Relaxed structures: SnO2

In SnO2, a fraction x of the O atoms was replaced by S. Every composition used one cell of 12 atoms with 8 of these sites, and the atoms and the lattice relaxed.

SnO2 (Pa-3), relaxed in vdW-DF3-opt1 (Quantum ESPRESSO):
{"group": "Pa-3", "cell": {"a": 5.127}, "sites": [["O", "8c", 0.1597, 0.6597, 0.8403], ["Sn", "4a", 0, 0, 0]]}

SnO2 (Pa-3), relaxed in LDA (SIESTA):
{"group": "Pa-3", "cell": {"a": 5.112}, "sites": [["O", "8c", 0.1607, 0.6607, 0.8393], ["Sn", "4a", 0, 0, 0]]}

Sn4SO7 (R3), relaxed in r2SCAN (VASP):
{"group": "R3", "cell": {"a": 7.589, "c": 8.739}, "sites": [["O", "3a", 0, 0, 0.6953], ["O", "9b", 0.033, 0.7687, 0.1068], ["O", "9b", 0.1106, 0.3809, 0.5537], ["S", "3a", 0, 0, 0.3696], ["Sn", "3a", 0, 0, 0.9913], ["Sn", "9b", 0.1716, 0.8135, 0.3207]]}

Sn4SO7 (R3), relaxed in PBEsol (VASP):
{"group": "R3", "cell": {"a": 7.59, "c": 8.744}, "sites": [["O", "3a", 0, 0, 0.7031], ["O", "9b", 0.0312, 0.7697, 0.1059], ["O", "9b", 0.1113, 0.3759, 0.5538], ["S", "3a", 0, 0, 0.3746], ["Sn", "3a", 0, 0, 0.987], ["Sn", "9b", 0.1693, 0.8108, 0.3187]]}

SnSO (P213), relaxed in r2SCAN (VASP):
{"group": "P2_13", "cell": {"a": 5.734}, "sites": [["O", "4a", 0.1529, 0.6529, 0.8471], ["S", "4a", 0.1727, 0.8273, 0.3273], ["Sn", "4a", 0.0602, 0.4398, 0.5602]]}

SnSO (P213), relaxed in vdW-DF3-opt1 (Quantum ESPRESSO):
{"group": "P2_13", "cell": {"a": 5.748}, "sites": [["O", "4a", 0.152, 0.652, 0.848], ["S", "4a", 0.1714, 0.8286, 0.3286], ["Sn", "4a", 0.06, 0.44, 0.56]]}

SnSO (P213), relaxed in LDA (SIESTA):
{"group": "P2_13", "cell": {"a": 5.733}, "sites": [["O", "4a", 0.1516, 0.6516, 0.8484], ["S", "4a", 0.1707, 0.8293, 0.3293], ["Sn", "4a", 0.0589, 0.4411, 0.5589]]}

Sn4S7O (R3), unstable to distortion according to a learned potential, relaxed in PBEsol (VASP):
{"group": "R3", "cell": {"a": 8.472, "c": 11.315}, "sites": [["O", "3a", 0, 0, 0.833], ["S", "3a", 0, 0, 0.1467], ["S", "9b", 0.0443, 0.4508, 0.2827], ["S", "9b", 0.0874, 0.6706, 0.0452], ["Sn", "3a", 0, 0, 0.5014], ["Sn", "9b", 0.0335, 0.5313, 0.5118]]}

SnS2 (Pa-3), relaxed in r2SCAN (VASP):
{"group": "Pa-3", "cell": {"a": 6.326}, "sites": [["S", "8c", 0.1523, 0.6523, 0.8477], ["Sn", "4a", 0, 0, 0]]}

SnS2 (Pa-3), relaxed in vdW-DF3-opt1 (Quantum ESPRESSO):
{"group": "Pa-3", "cell": {"a": 6.333}, "sites": [["S", "8c", 0.1504, 0.6504, 0.8496], ["Sn", "4a", 0, 0, 0]]}

SnS2 (Pa-3), relaxed in LDA (SIESTA):
{"group": "Pa-3", "cell": {"a": 6.304}, "sites": [["S", "8c", 0.1474, 0.6474, 0.8526], ["Sn", "4a", 0, 0, 0]]}
